Relaxed structures: WMoS3Se

In a sheet of WMoS3Se, one W atom in 6 was replaced by V or In. All runs used one cell of 36 atoms, in which the atoms and the in-plane lattice relaxed.

A sheet of WMoS3Se, relaxed in PBEsol:
36
Lattice="10.987 0 0 -5.4935 9.5303 0 0 0 16.3168" pbc="T T F"
Se -0.908 1.588 6.522
Se 4.586 1.588 6.522
Se -0.908 4.765 6.522
Se 4.586 4.765 6.522
Se -0.908 7.942 6.522
Se 4.586 7.942 6.522
S 1.835 0 6.689
S 7.329 0 6.689
S 1.835 3.177 6.689
S 7.329 3.177 6.689
S -3.658 6.354 6.689
S 1.835 6.354 6.689
W 3.648 0 8.239
W 9.141 0 8.239
Mo 0.937 1.588 8.235
Mo 6.431 1.588 8.235
W 3.648 3.177 8.239
W 9.141 3.177 8.239
Mo 0.937 4.765 8.235
Mo 6.431 4.765 8.235
W -1.846 6.354 8.239
W 3.648 6.354 8.239
Mo -4.556 7.942 8.235
Mo 0.937 7.942 8.235
S 1.833 0 9.797
S 7.327 0 9.797
S -0.911 1.588 9.769
S 4.583 1.588 9.769
S 1.833 3.177 9.797
S 7.327 3.177 9.797
S -0.911 4.765 9.769
S 4.583 4.765 9.769
S -3.66 6.354 9.797
S 1.833 6.354 9.797
S -0.911 7.942 9.769
S 4.583 7.942 9.769

A sheet of WMoS3Se, relaxed in HISS:
36
Lattice="10.9946 0 0 -5.4973 9.5353 0 0 0 16.3168" pbc="T T F"
Se -0.909 1.589 6.544
Se 4.589 1.589 6.544
Se -0.909 4.768 6.544
Se 4.589 4.768 6.544
Se -0.909 7.946 6.544
Se 4.589 7.946 6.544
S 1.837 0 6.708
S 7.334 0 6.708
S 1.837 3.178 6.708
S 7.334 3.178 6.708
S -3.66 6.357 6.708
S 1.837 6.357 6.708
W 3.648 0 8.237
W 9.145 0 8.237
Mo 0.94 1.589 8.235
Mo 6.437 1.589 8.235
W 3.648 3.178 8.237
W 9.145 3.178 8.237
Mo 0.94 4.768 8.235
Mo 6.437 4.768 8.235
W -1.85 6.357 8.237
W 3.648 6.357 8.237
Mo -4.557 7.946 8.235
Mo 0.94 7.946 8.235
S -0.912 1.589 9.75
S 4.585 1.589 9.75
S -0.912 4.768 9.75
S 4.585 4.768 9.75
S -0.912 7.946 9.75
S 4.585 7.946 9.75
S 1.835 0 9.777
S 7.332 0 9.777
S 1.835 3.178 9.777
S 7.332 3.178 9.777
S -3.662 6.357 9.777
S 1.835 6.357 9.777

V substituting for W in a sheet of WMoS3Se, 1 in 6, relaxed in PBEsol:
36
Lattice="10.9707 0 0 -5.4854 9.5135 0 0 0 16.3168" pbc="T T F"
Se -0.902 1.583 6.52
Se -0.906 4.762 6.52
Se 4.579 4.751 6.52
Se 4.583 7.93 6.52
Se 4.556 1.548 6.55
Se -0.929 7.966 6.55
S 1.875 0 6.713
S 7.314 0 6.685
S 1.834 3.168 6.686
S 7.315 3.171 6.683
S -3.651 6.345 6.686
S 1.83 6.343 6.683
V 3.635 0 8.232
W 9.125 0 8.238
Mo 0.939 1.584 8.236
Mo 6.424 1.587 8.236
W 3.64 3.169 8.24
W 9.126 3.171 8.237
Mo 0.938 4.756 8.236
Mo 6.423 4.757 8.236
W -1.845 6.344 8.24
W 3.641 6.343 8.237
Mo -4.546 7.93 8.236
Mo 0.938 7.927 8.236
S 4.552 1.545 9.737
S -0.933 7.968 9.737
S 1.878 0 9.771
S 7.312 0 9.802
S -0.907 1.584 9.772
S 1.831 3.168 9.803
S 7.314 3.171 9.803
S -0.909 4.759 9.773
S 4.576 4.755 9.773
S -3.655 6.346 9.803
S 1.829 6.343 9.803
S 4.578 7.93 9.772

V substituting for W in a sheet of WMoS3Se, 1 in 6, relaxed in r2SCAN:
36
Lattice="11.1471 0 0 -5.5736 9.6644 0 0 0 16.3168" pbc="T T F"
Se -0.922 1.607 6.535
Se -0.923 4.835 6.535
Se 4.65 4.829 6.535
Se 4.652 8.058 6.535
Se 4.633 1.578 6.565
Se -0.941 8.086 6.565
S 1.898 0 6.726
S 7.427 0 6.7
S 1.87 3.219 6.7
S 7.439 3.229 6.697
S -3.703 6.445 6.7
S 1.865 6.435 6.697
V 3.686 0 8.234
W 9.261 0 8.236
Mo 0.957 1.609 8.238
Mo 6.533 1.624 8.237
W 3.698 3.222 8.24
W 9.271 3.22 8.237
Mo 0.955 4.827 8.237
Mo 6.528 4.837 8.237
W -1.875 6.443 8.24
W 3.697 6.445 8.237
Mo 0.959 8.041 8.237
Mo -4.616 8.056 8.238
S 4.629 1.577 9.716
S -0.945 8.087 9.716
S 1.895 0 9.761
S 7.425 0 9.789
S 10.22 1.606 9.752
S 1.869 3.219 9.793
S 7.439 3.229 9.793
S -0.928 4.831 9.754
S 4.645 4.833 9.754
S -3.705 6.445 9.793
S 1.865 6.435 9.793
S 4.646 8.059 9.752

V substituting for W in a sheet of WMoS3Se, 1 in 6, relaxed in HSE06:
36
Lattice="11.0351 0 0 -5.5176 9.5664 0 0 0 16.3168" pbc="T T F"
Se -0.91 1.592 6.534
Se -0.909 4.788 6.536
Se 4.608 4.778 6.536
Se 4.608 7.974 6.534
Se 4.584 1.558 6.569
Se -0.934 8.009 6.569
S 1.886 0 6.734
S 7.357 0 6.7
S 1.844 3.182 6.7
S 7.358 3.188 6.699
S -3.673 6.384 6.7
S 1.841 6.378 6.699
V 3.651 0 8.235
W 9.176 0 8.237
Mo 0.942 1.594 8.237
Mo 6.465 1.596 8.237
W 3.661 3.188 8.238
W 9.179 3.189 8.235
Mo 0.947 4.78 8.236
Mo 6.465 4.786 8.236
W -1.857 6.378 8.238
W 3.661 6.377 8.235
Mo -4.576 7.972 8.237
Mo 0.947 7.971 8.237
S 4.58 1.559 9.717
S -0.938 8.008 9.717
S 1.887 0 9.752
S 7.356 0 9.789
S -0.916 1.594 9.758
S 1.842 3.182 9.789
S 7.358 3.189 9.787
S -0.912 4.784 9.756
S 4.606 4.782 9.756
S -3.676 6.384 9.789
S 1.841 6.377 9.787
S 4.602 7.973 9.758

In substituting for W in a sheet of WMoS3Se, 1 in 6, spin-polarized, relaxed in PBEsol:
36
Lattice="11.1682 0 0 -5.5841 9.6537 0 0 0 16.3168" pbc="T T F"
Se 10.178 1.61 6.507
Se 4.748 1.72 6.531
Se -0.893 4.792 6.505
Se 4.691 4.861 6.505
Se -0.836 7.933 6.531
Se 4.594 8.044 6.507
S 1.695 0 6.707
S 7.405 0 6.712
S 1.895 3.177 6.709
S 7.475 3.275 6.669
S 1.891 6.379 6.669
S -3.689 6.476 6.709
W 9.249 0 8.226
Mo 0.836 1.621 8.233
Mo 6.618 1.7 8.236
W 9.287 3.23 8.217
W 3.745 3.31 8.239
Mo 0.973 4.793 8.219
Mo 6.557 4.86 8.219
W -1.839 6.344 8.239
W 3.703 6.424 8.217
Mo 1.034 7.954 8.236
Mo 6.42 8.032 8.233
In 3.708 0 8.373
S 1.611 0 9.841
S 7.413 0 9.768
S 10.162 1.618 9.753
S 4.787 1.805 9.813
S 1.888 3.183 9.763
S 7.49 3.289 9.789
S -0.891 4.771 9.754
S 4.693 4.883 9.754
S 1.906 6.365 9.789
S -3.696 6.47 9.763
S -0.797 7.849 9.813
S 4.578 8.036 9.753

In substituting for W in a sheet of WMoS3Se, 1 in 6, spin-polarized, relaxed in r2SCAN:
36
Lattice="11.3136 0 0 -5.6568 9.7969 0 0 0 16.3168" pbc="T T F"
Se 10.302 1.63 6.52
Se 4.814 1.764 6.529
Se -0.905 4.858 6.522
Se 4.752 4.939 6.522
Se -0.842 8.033 6.529
Se 4.646 8.167 6.52
S 1.717 0 6.704
S 7.494 0 6.726
S 1.924 3.221 6.719
S 7.582 3.336 6.681
S 1.925 6.461 6.681
S -3.733 6.576 6.719
W 9.361 0 8.228
Mo 0.85 1.635 8.234
Mo 6.694 1.747 8.235
W 9.411 3.273 8.222
W 3.79 3.365 8.242
Mo 0.992 4.854 8.225
Mo 6.649 4.942 8.225
W -1.867 6.432 8.242
W 3.754 6.524 8.222
Mo 1.037 8.049 8.235
Mo 6.506 8.162 8.234
In 3.758 0 8.329
S 10.291 1.635 9.747
S -0.904 4.84 9.745
S 4.753 4.957 9.745
S 4.634 8.162 9.747
S 1.663 0 9.826
S 7.498 0 9.756
S 4.834 1.822 9.797
S 1.918 3.224 9.763
S 7.592 3.342 9.787
S 1.935 6.455 9.787
S -3.739 6.573 9.763
S -0.822 7.975 9.797

In substituting for W in a sheet of WMoS3Se, 1 in 6, spin-polarized, relaxed in HSE06:
36
Lattice="11.2224 0 0 -5.6112 9.72 0 0 0 16.3168" pbc="T T F"
Se 10.226 1.616 6.521
Se 4.778 1.753 6.527
Se -0.897 4.818 6.524
Se 4.714 4.902 6.524
Se -0.834 7.967 6.527
Se 4.615 8.104 6.521
S 1.717 0 6.703
S 7.433 0 6.729
S 1.907 3.204 6.727
S 7.515 3.31 6.685
S 1.904 6.41 6.685
S -3.704 6.516 6.727
W 9.289 0 8.226
Mo 0.842 1.621 8.235
Mo 6.635 1.734 8.231
W 9.335 3.246 8.223
W 3.761 3.341 8.243
Mo 0.978 4.818 8.226
Mo 6.589 4.902 8.226
W -1.851 6.379 8.243
W 3.724 6.474 8.223
Mo 1.024 7.986 8.231
Mo 6.453 8.1 8.235
In 3.73 0 8.332
S 7.435 0 9.743
S 10.211 1.62 9.749
S -0.897 4.799 9.747
S 4.714 4.921 9.747
S 4.6 8.1 9.749
S 1.658 0 9.826
S 4.798 1.81 9.799
S 1.9 3.208 9.755
S 7.524 3.313 9.78
S 1.912 6.407 9.78
S -3.711 6.512 9.755
S -0.814 7.91 9.799

In substituting for W in a sheet of WMoS3Se, 1 in 6, spin-polarized, relaxed in HISS:
36
Lattice="11.1996 0 0 -5.5998 9.6988 0 0 0 16.3168" pbc="T T F"
Se 10.201 1.609 6.53
Se 4.758 1.749 6.544
Se -0.891 4.798 6.531
Se 4.709 4.901 6.531
Se -0.841 7.95 6.544
Se 4.601 8.09 6.53
S 1.728 0 6.718
S 7.416 0 6.738
S 1.914 3.198 6.74
S 7.499 3.303 6.695
S 1.899 6.396 6.695
S -3.686 6.501 6.74
W 9.264 0 8.225
Mo 0.831 1.614 8.236
Mo 6.619 1.731 8.23
W 9.316 3.239 8.221
W 3.765 3.346 8.24
Mo 0.977 4.806 8.225
Mo 6.577 4.893 8.225
W -1.835 6.353 8.24
W 3.716 6.46 8.221
Mo 1.02 7.968 8.23
Mo 6.43 8.085 8.236
In 3.715 0 8.341
S 7.418 0 9.732
S 10.183 1.615 9.742
S 1.909 3.203 9.74
S -0.891 4.78 9.739
S 4.709 4.919 9.739
S -3.691 6.496 9.74
S 4.583 8.084 9.742
S 1.661 0 9.818
S 4.779 1.807 9.785
S 7.507 3.307 9.768
S 1.907 6.392 9.768
S -0.821 7.892 9.785
